Relaxed structures: BaSeP2O8

Biaxial strain was applied to BaSeP2O8 in the (001) plane. Positive strain is tensile. Indices refer to the conventional cell of the ordered crystal (C2/m). The atoms and the rest of the lattice relaxed, so that the only stress is the imposed one.

BaSeP2O8 (C2/m), relaxed in BEEF-vdW (VASP):
{"group": "C2/m", "cell": {"a": 8.204, "b": 5.318, "c": 8.003, "beta": 95.14}, "sites": [["Ba", "2a", 0, 0, 0], ["O", "4i", 0.1904, 0.5, 0.1202], ["O", "4i", 0.2417, 0, 0.5528], ["O", "8j", 0.0182, 0.2606, 0.307], ["P", "4i", 0.1294, 0.5, 0.294], ["Se", "2c", 0, 0, 0.5]]}

BaSeP2O8 (C2/m), -1.5% biaxial strain in the (001) plane, relaxed in HSE06 (VASP):
{"group": "C2/m", "cell": {"a": 8.041, "b": 5.149, "c": 7.976, "beta": 95.02}, "sites": [["Ba", "2a", 0, 0, 0], ["O", "4i", 0.1893, 0.5, 0.1205], ["O", "4i", 0.2402, 0, 0.5559], ["O", "8j", 0.0174, 0.2566, 0.3092], ["P", "4i", 0.1287, 0.5, 0.2939], ["Se", "2c", 0, 0, 0.5]]}

BaSeP2O8 (C2/m), -1.5% biaxial strain in the (001) plane, relaxed in PBEsol (Quantum ESPRESSO):
{"group": "C2/m", "cell": {"a": 7.963, "b": 5.175, "c": 7.959, "beta": 95.65}, "sites": [["Ba", "2a", 0, 0, 0], ["O", "4i", 0.1876, 0.5, 0.119], ["O", "4i", 0.2463, 0, 0.5493], ["O", "8j", 0.0098, 0.2556, 0.305], ["P", "4i", 0.1243, 0.5, 0.2932], ["Se", "2c", 0, 0, 0.5]]}

BaSeP2O8 (C2/m), -1.5% biaxial strain in the (001) plane, relaxed in r2SCAN (VASP):
{"group": "C2/m", "cell": {"a": 7.93, "b": 5.173, "c": 7.976, "beta": 95.86}, "sites": [["Ba", "2a", 0, 0, 0], ["O", "4i", 0.1863, 0.5, 0.1218], ["O", "4i", 0.2468, 0, 0.5504], ["O", "8j", 0.0093, 0.2571, 0.3061], ["P", "4i", 0.1231, 0.5, 0.2941], ["Se", "2c", 0, 0, 0.5]]}

BaSeP2O8 (C2/m), -1.5% biaxial strain in the (001) plane, relaxed in BEEF-vdW (VASP):
{"group": "C2/m", "cell": {"a": 8.083, "b": 5.239, "c": 8.084, "beta": 95.44}, "sites": [["Ba", "2a", 0, 0, 0], ["O", "4i", 0.1887, 0.5, 0.1217], ["O", "4i", 0.2447, 0, 0.5527], ["O", "8j", 0.0139, 0.258, 0.3057], ["P", "4i", 0.1267, 0.5, 0.2936], ["Se", "2c", 0, 0, 0.5]]}

BaSeP2O8 (C2/m), -3% biaxial strain in the (001) plane, relaxed in HSE06 (VASP):
{"group": "C2/m", "cell": {"a": 7.918, "b": 5.07, "c": 8.061, "beta": 95.31}, "sites": [["Ba", "2a", 0, 0, 0], ["O", "4i", 0.1878, 0.5, 0.1223], ["O", "4i", 0.2434, 0, 0.5554], ["O", "8j", 0.0129, 0.2541, 0.3077], ["P", "4i", 0.1259, 0.5, 0.2934], ["Se", "2c", 0, 0, 0.5]]}

BaSeP2O8 (C2/m), -3% biaxial strain in the (001) plane, relaxed in PBEsol (Quantum ESPRESSO):
{"group": "C2/m", "cell": {"a": 7.842, "b": 5.096, "c": 8.046, "beta": 95.9}, "sites": [["Ba", "2a", 0, 0, 0], ["O", "4i", 0.1858, 0.5, 0.1204], ["O", "4i", 0.2495, 0, 0.5493], ["O", "8j", 0.0053, 0.2529, 0.3036], ["P", "4i", 0.1215, 0.5, 0.2926], ["Se", "2c", 0, 0, 0.5]]}

BaSeP2O8 (C2/m), -3% biaxial strain in the (001) plane, relaxed in r2SCAN (VASP):
{"group": "C2/m", "cell": {"a": 7.809, "b": 5.094, "c": 8.063, "beta": 96.06}, "sites": [["Ba", "2a", 0, 0, 0], ["O", "4i", 0.1848, 0.5, 0.1233], ["O", "4i", 0.2499, 0, 0.5505], ["O", "8j", 0.005, 0.2544, 0.3047], ["P", "4i", 0.1204, 0.5, 0.2935], ["Se", "2c", 0, 0, 0.5]]}

BaSeP2O8 (C2/m), -3% biaxial strain in the (001) plane, relaxed in BEEF-vdW (VASP):
{"group": "C2/m", "cell": {"a": 7.96, "b": 5.159, "c": 8.17, "beta": 95.69}, "sites": [["Ba", "2a", 0, 0, 0], ["O", "4i", 0.1869, 0.5, 0.1231], ["O", "4i", 0.2477, 0, 0.5527], ["O", "8j", 0.0096, 0.2553, 0.3045], ["P", "4i", 0.1239, 0.5, 0.293], ["Se", "2c", 0, 0, 0.5]]}

BaSeP2O8 (C2/m), -4.5% biaxial strain in the (001) plane, relaxed in HSE06 (VASP):
{"group": "C2/m", "cell": {"a": 7.796, "b": 4.992, "c": 8.147, "beta": 95.53}, "sites": [["Ba", "2a", 0, 0, 0], ["O", "4i", 0.1864, 0.5, 0.1239], ["O", "4i", 0.2467, 0, 0.5551], ["O", "8j", 0.0083, 0.2515, 0.3063], ["P", "4i", 0.1232, 0.5, 0.293], ["Se", "2c", 0, 0, 0.5]]}

BaSeP2O8 (C2/m), -4.5% biaxial strain in the (001) plane, relaxed in PBEsol (Quantum ESPRESSO):
{"group": "C2/m", "cell": {"a": 7.721, "b": 5.018, "c": 8.135, "beta": 96.08}, "sites": [["Ba", "2a", 0, 0, 0], ["O", "4i", 0.184, 0.5, 0.1218], ["O", "4i", 0.2472, 0.5, 0.4505], ["O", "8j", 0.0008, 0.2502, 0.3022], ["P", "4i", 0.1187, 0.5, 0.292], ["Se", "2c", 0, 0, 0.5]]}

BaSeP2O8 (C2/m), -4.5% biaxial strain in the (001) plane, relaxed in r2SCAN (VASP):
{"group": "C2/m", "cell": {"a": 7.689, "b": 5.015, "c": 8.154, "beta": 96.2}, "sites": [["Ba", "2a", 0, 0, 0], ["O", "4i", 0.1832, 0.5, 0.1245], ["O", "4i", 0.2469, 0.5, 0.4491], ["O", "8j", 0.0007, 0.2516, 0.3033], ["P", "4i", 0.1177, 0.5, 0.2928], ["Se", "2c", 0, 0, 0.5]]}

BaSeP2O8 (C2/m), -4.5% biaxial strain in the (001) plane, relaxed in BEEF-vdW (VASP):
{"group": "C2/m", "cell": {"a": 7.837, "b": 5.079, "c": 8.259, "beta": 95.87}, "sites": [["Ba", "2a", 0, 0, 0], ["O", "4i", 0.1852, 0.5, 0.1244], ["O", "4i", 0.2493, 0.5, 0.4471], ["O", "8j", 0.0053, 0.2526, 0.3032], ["P", "4i", 0.1213, 0.5, 0.2924], ["Se", "2c", 0, 0, 0.5]]}

BaSeP2O8 (C2/m), -4.5% biaxial strain in the (001) plane, other dimensions held, relaxed in HSE06 (VASP):
{"group": "C2/m", "cell": {"a": 7.796, "b": 4.992, "c": 7.893, "beta": 94.43}, "sites": [["Ba", "2a", 0, 0, 0], ["O", "4i", 0.189, 0.5, 0.1172], ["O", "4i", 0.248, 0, 0.553], ["O", "8j", 0.0079, 0.2533, 0.3051], ["P", "4i", 0.1243, 0.5, 0.2915], ["Se", "2c", 0, 0, 0.5]]}

BaSeP2O8 (C2/m), -4.5% biaxial strain in the (001) plane, other dimensions held, relaxed in PBEsol (Quantum ESPRESSO):
{"group": "C2/m", "cell": {"a": 7.72, "b": 5.018, "c": 7.872, "beta": 95.1}, "sites": [["Ba", "2a", 0, 0, 0], ["O", "4i", 0.1859, 0.5, 0.1154], ["O", "4i", 0.2456, 0.5, 0.4535], ["O", "8j", 0.0007, 0.2525, 0.6985], ["P", "4i", 0.1194, 0.5, 0.291], ["Se", "2c", 0, 0, 0.5]]}

BaSeP2O8 (C2/m), -4.5% biaxial strain in the (001) plane, other dimensions held, relaxed in r2SCAN (VASP):
{"group": "C2/m", "cell": {"a": 7.688, "b": 5.015, "c": 7.889, "beta": 95.36}, "sites": [["Ba", "2a", 0, 0, 0], ["O", "4i", 0.1848, 0.5, 0.1182], ["O", "4i", 0.2453, 0.5, 0.4521], ["O", "8j", 0.0007, 0.2537, 0.6976], ["P", "4i", 0.1181, 0.5, 0.2917], ["Se", "2c", 0, 0, 0.5]]}

BaSeP2O8 (C2/m), -4.5% biaxial strain in the (001) plane, other dimensions held, relaxed in BEEF-vdW (VASP):
{"group": "C2/m", "cell": {"a": 7.837, "b": 5.079, "c": 7.999, "beta": 94.9}, "sites": [["Ba", "2a", 0, 0, 0], ["O", "4i", 0.1873, 0.5, 0.1184], ["O", "4i", 0.2477, 0.5, 0.4499], ["O", "8j", 0.0044, 0.2545, 0.3025], ["P", "4i", 0.122, 0.5, 0.2915], ["Se", "2c", 0, 0, 0.5]]}
